Crystal record: WMo2VSeO7 (Cm)

This crystal was modelled from WMo2VS8 (Cm; itself made from MoS2 by substitution) by replacing 87.5% of the S by O in an ordered pattern, then replacing S by Se.

Method
The geometry is from PBE+D3(BJ) (420 eV cutoff) under symmetry constraints.

Computing times, on virtual CPUs of a shared Intel Xeon (Granite Rapids) server
Method | k-points | One run
PBE+D3(BJ) | 10×6×10 | 2.8 min on 4 CPUs
r2SCAN+rVV10 | 10×6×10 | 5.1 min on 2 CPUs
One run is the wall time to compute the 12-atom cell from scratch, at fixed geometry with those k-points, plus any analysis of its bands, orbitals and charges, which differs between methods.

The density of states is a broadened average over interpolated bands, and can be 20% or more from the value at the Fermi level itself.

Properties
Property | PBE+D3(BJ)
Formation energy (eV/atom) | −1.741
Volume per atom (Å³) | 12.56
Density of states within 0.4 eV of E_F (states/eV per atom) | 0.18

It has no band gap in PBE+D3(BJ).

Structure
data_WMo2VSeO7
_symmetry_space_group_name_H-M 'Cm'
_symmetry_Int_Tables_number 8
_cell_length_a 22.161
_cell_length_b 2.828
_cell_length_c 4.928
_cell_angle_alpha 90
_cell_angle_beta 102.59
_cell_angle_gamma 90
loop_
_atom_site_label
_atom_site_fract_x
_atom_site_fract_y
_atom_site_fract_z
O1 0.3096 0 0.6426
O2 0.6881 0 0.36
O3 0.4228 0 0.754
Se1 0.5524 0 0.2173
O4 0.8095 0 0.1505
O5 0.1959 0 0.8607
O6 0.9228 0 0.261
O7 0.0864 0 0.7399
V1 0.141 0 0.4821
Mo1 0.6397 0 0.962
Mo2 0.3658 0 0.0369
W1 0.866 0 0.533